Relaxed structures: TiCoAgAl

Biaxial strain was applied to TiCoAgAl in the (001) plane. Positive strain is tensile. The atoms and the rest of the lattice relaxed, so that the only stress is the imposed one.

TiCoAgAl (P4mm), relaxed in WC (GPAW):
{"group": "P4mm", "cell": {"a": 2.848, "c": 6.96}, "sites": [["Ag", "1a", 0, 0, 0.5152], ["Al", "1b", 0.5, 0.5, 0.7857], ["Co", "1a", 0, 0, 0.9898], ["Ti", "1b", 0.5, 0.5, 0.2092]]}

TiCoAgAl (P4mm), relaxed in SCAN (VASP):
{"group": "P4mm", "cell": {"a": 2.853, "c": 6.886}, "sites": [["Ag", "1a", 0, 0, 0.5196], ["Al", "1b", 0.5, 0.5, 0.7838], ["Co", "1a", 0, 0, 0.9864], ["Ti", "1b", 0.5, 0.5, 0.2103]]}

TiCoAgAl (P4mm), relaxed in PBE (CP2K):
{"group": "P4mm", "cell": {"a": 2.876, "c": 7.068}, "sites": [["Ag", "1a", 0, 0, 0.5157], ["Al", "1b", 0.5, 0.5, 0.7875], ["Co", "1a", 0, 0, 0.9897], ["Ti", "1b", 0.5, 0.5, 0.2071]]}

TiCoAgAl (P4mm), -1.2% biaxial strain in the (001) plane, relaxed in PBEsol (VASP):
{"group": "P4mm", "cell": {"a": 2.806, "c": 7.081}, "sites": [["Ag", "1a", 0, 0, 0.5137], ["Al", "1b", 0.5, 0.5, 0.7874], ["Co", "1a", 0, 0, 0.9906], ["Ti", "1b", 0.5, 0.5, 0.2084]]}

TiCoAgAl (P4mm), -1.2% biaxial strain in the (001) plane, relaxed in WC (GPAW):
{"group": "P4mm", "cell": {"a": 2.814, "c": 7.096}, "sites": [["Ag", "1a", 0, 0, 0.5135], ["Al", "1b", 0.5, 0.5, 0.7872], ["Co", "1a", 0, 0, 0.9906], ["Ti", "1b", 0.5, 0.5, 0.2088]]}

TiCoAgAl (P4mm), -1.2% biaxial strain in the (001) plane, relaxed in PBE (CP2K):
{"group": "P4mm", "cell": {"a": 2.841, "c": 7.207}, "sites": [["Ag", "1a", 0, 0, 0.5139], ["Al", "1b", 0.5, 0.5, 0.7888], ["Co", "1a", 0, 0, 0.9904], ["Ti", "1b", 0.5, 0.5, 0.2068]]}

TiCoAgAl (P4mm), -2.4% biaxial strain in the (001) plane, relaxed in PBEsol (VASP):
{"group": "P4mm", "cell": {"a": 2.772, "c": 7.206}, "sites": [["Ag", "1a", 0, 0, 0.5121], ["Al", "1b", 0.5, 0.5, 0.7885], ["Co", "1a", 0, 0, 0.991], ["Ti", "1b", 0.5, 0.5, 0.2084]]}

TiCoAgAl (P4mm), -2.4% biaxial strain in the (001) plane, relaxed in WC (GPAW):
{"group": "P4mm", "cell": {"a": 2.779, "c": 7.224}, "sites": [["Ag", "1a", 0, 0, 0.5119], ["Al", "1b", 0.5, 0.5, 0.7883], ["Co", "1a", 0, 0, 0.9909], ["Ti", "1b", 0.5, 0.5, 0.2088]]}

TiCoAgAl (P4mm), -2.4% biaxial strain in the (001) plane, relaxed in PBE (CP2K):
{"group": "P4mm", "cell": {"a": 2.807, "c": 7.333}, "sites": [["Ag", "1a", 0, 0, 0.5124], ["Al", "1b", 0.5, 0.5, 0.7898], ["Co", "1a", 0, 0, 0.9907], ["Ti", "1b", 0.5, 0.5, 0.2071]]}

TiCoAgAl (P4mm), -3.6% biaxial strain in the (001) plane, relaxed in PBEsol (VASP):
{"group": "P4mm", "cell": {"a": 2.738, "c": 7.332}, "sites": [["Ag", "1a", 0, 0, 0.5109], ["Al", "1b", 0.5, 0.5, 0.7894], ["Co", "1a", 0, 0, 0.9911], ["Ti", "1b", 0.5, 0.5, 0.2085]]}

TiCoAgAl (P4mm), -3.6% biaxial strain in the (001) plane, relaxed in WC (GPAW):
{"group": "P4mm", "cell": {"a": 2.745, "c": 7.354}, "sites": [["Ag", "1a", 0, 0, 0.5107], ["Al", "1b", 0.5, 0.5, 0.7893], ["Co", "1a", 0, 0, 0.9912], ["Ti", "1b", 0.5, 0.5, 0.2089]]}

TiCoAgAl (P4mm), -3.6% biaxial strain in the (001) plane, relaxed in SCAN (VASP):
{"group": "P4mm", "cell": {"a": 2.751, "c": 7.284}, "sites": [["Ag", "1a", 0, 0, 0.5142], ["Al", "1b", 0.5, 0.5, 0.7883], ["Co", "1a", 0, 0, 0.988], ["Ti", "1b", 0.5, 0.5, 0.2094]]}

TiCoAgAl (P4mm), -3.6% biaxial strain in the (001) plane, relaxed in PBE (CP2K):
{"group": "P4mm", "cell": {"a": 2.772, "c": 7.462}, "sites": [["Ag", "1a", 0, 0, 0.5112], ["Al", "1b", 0.5, 0.5, 0.7906], ["Co", "1a", 0, 0, 0.9909], ["Ti", "1b", 0.5, 0.5, 0.2073]]}

TiCoAgAl (P4mm), -3.6% biaxial strain in the (001) plane, other dimensions held, relaxed in PBEsol (VASP):
{"group": "P4mm", "cell": {"a": 2.738, "c": 6.946}, "sites": [["Ag", "1a", 0, 0, 0.5143], ["Al", "1b", 0.5, 0.5, 0.7852], ["Co", "1a", 0, 0, 0.9889], ["Ti", "1b", 0.5, 0.5, 0.2115]]}

TiCoAgAl (P4mm), -3.6% biaxial strain in the (001) plane, other dimensions held, relaxed in WC (GPAW):
{"group": "P4mm", "cell": {"a": 2.745, "c": 6.96}, "sites": [["Ag", "1a", 0, 0, 0.5142], ["Al", "1b", 0.5, 0.5, 0.7849], ["Co", "1a", 0, 0, 0.9889], ["Ti", "1b", 0.5, 0.5, 0.212]]}

TiCoAgAl (P4mm), -3.6% biaxial strain in the (001) plane, other dimensions held, relaxed in PBE (CP2K):
{"group": "P4mm", "cell": {"a": 2.772, "c": 7.069}, "sites": [["Ag", "1a", 0, 0, 0.5148], ["Al", "1b", 0.5, 0.5, 0.7863], ["Co", "1a", 0, 0, 0.9883], ["Ti", "1b", 0.5, 0.5, 0.2105]]}
